Relaxed structures: LuZn

Biaxial strain was applied to LuZn in the (001) plane. Positive strain is tensile. The atoms and the rest of the lattice relaxed, so that the only stress is the imposed one.

LuZn (Pm-3m), relaxed in r2SCAN (VASP):
{"group": "Pm-3m", "cell": {"a": 3.467}, "sites": [["Lu", "1a", 0, 0, 0], ["Zn", "1b", 0.5, 0.5, 0.5]]}

LuZn (Pm-3m), relaxed in PBEsol+D3(BJ) (GPAW):
{"group": "Pm-3m", "cell": {"a": 3.38}, "sites": [["Lu", "1a", 0, 0, 0], ["Zn", "1b", 0.5, 0.5, 0.5]]}

LuZn (Pm-3m), -0.8% biaxial strain in the (001) plane, relaxed in r2SCAN (VASP):
{"group": "P4/mmm", "cell": {"a": 3.439, "c": 3.498}, "sites": [["Lu", "1a", 0, 0, 0], ["Zn", "1d", 0.5, 0.5, 0.5]]}

LuZn (Pm-3m), -0.8% biaxial strain in the (001) plane, relaxed in PBEsol (VASP):
{"group": "P4/mmm", "cell": {"a": 3.407, "c": 3.468}, "sites": [["Lu", "1a", 0, 0, 0], ["Zn", "1d", 0.5, 0.5, 0.5]]}

LuZn (Pm-3m), -0.8% biaxial strain in the (001) plane, relaxed in rev-vdW-DF2 (CP2K):
{"group": "P4/mmm", "cell": {"a": 3.435, "c": 3.495}, "sites": [["Lu", "1a", 0, 0, 0], ["Zn", "1d", 0.5, 0.5, 0.5]]}

LuZn (Pm-3m), -1.6% biaxial strain in the (001) plane, relaxed in r2SCAN (VASP):
{"group": "P4/mmm", "cell": {"a": 3.411, "c": 3.519}, "sites": [["Lu", "1a", 0, 0, 0], ["Zn", "1d", 0.5, 0.5, 0.5]]}

LuZn (Pm-3m), -1.6% biaxial strain in the (001) plane, relaxed in PBEsol (VASP):
{"group": "P4/mmm", "cell": {"a": 3.379, "c": 3.498}, "sites": [["Lu", "1a", 0, 0, 0], ["Zn", "1d", 0.5, 0.5, 0.5]]}

LuZn (Pm-3m), -1.6% biaxial strain in the (001) plane, relaxed in rev-vdW-DF2 (CP2K):
{"group": "P4/mmm", "cell": {"a": 3.407, "c": 3.526}, "sites": [["Lu", "1a", 0, 0, 0], ["Zn", "1d", 0.5, 0.5, 0.5]]}

LuZn (Pm-3m), -2.4% biaxial strain in the (001) plane, relaxed in r2SCAN (VASP) (doubtful):
{"group": "P4/mmm", "cell": {"a": 3.384, "c": 3.547}, "sites": [["Lu", "1a", 0, 0, 0], ["Zn", "1d", 0.5, 0.5, 0.5]]}

LuZn (Pm-3m), -2.4% biaxial strain in the (001) plane, relaxed in PBEsol (VASP):
{"group": "P4/mmm", "cell": {"a": 3.352, "c": 3.53}, "sites": [["Lu", "1a", 0, 0, 0], ["Zn", "1d", 0.5, 0.5, 0.5]]}

LuZn (Pm-3m), -2.4% biaxial strain in the (001) plane, relaxed in PBEsol+D3(BJ) (GPAW):
{"group": "P4/mmm", "cell": {"a": 3.299, "c": 3.478}, "sites": [["Lu", "1a", 0, 0, 0], ["Zn", "1d", 0.5, 0.5, 0.5]]}

LuZn (Pm-3m), -2.4% biaxial strain in the (001) plane, relaxed in rev-vdW-DF2 (CP2K):
{"group": "P4/mmm", "cell": {"a": 3.379, "c": 3.559}, "sites": [["Lu", "1a", 0, 0, 0], ["Zn", "1d", 0.5, 0.5, 0.5]]}

LuZn (Pm-3m), -2.4% biaxial strain in the (001) plane, other dimensions held, relaxed in r2SCAN (VASP):
{"group": "P4/mmm", "cell": {"a": 3.384, "c": 3.467}, "sites": [["Lu", "1a", 0, 0, 0], ["Zn", "1d", 0.5, 0.5, 0.5]]}

LuZn (Pm-3m), -2.4% biaxial strain in the (001) plane, other dimensions held, relaxed in PBEsol (VASP):
{"group": "P4/mmm", "cell": {"a": 3.352, "c": 3.434}, "sites": [["Lu", "1a", 0, 0, 0], ["Zn", "1d", 0.5, 0.5, 0.5]]}

LuZn (Pm-3m), -2.4% biaxial strain in the (001) plane, other dimensions held, relaxed in rev-vdW-DF2 (CP2K):
{"group": "P4/mmm", "cell": {"a": 3.379, "c": 3.462}, "sites": [["Lu", "1a", 0, 0, 0], ["Zn", "1d", 0.5, 0.5, 0.5]]}
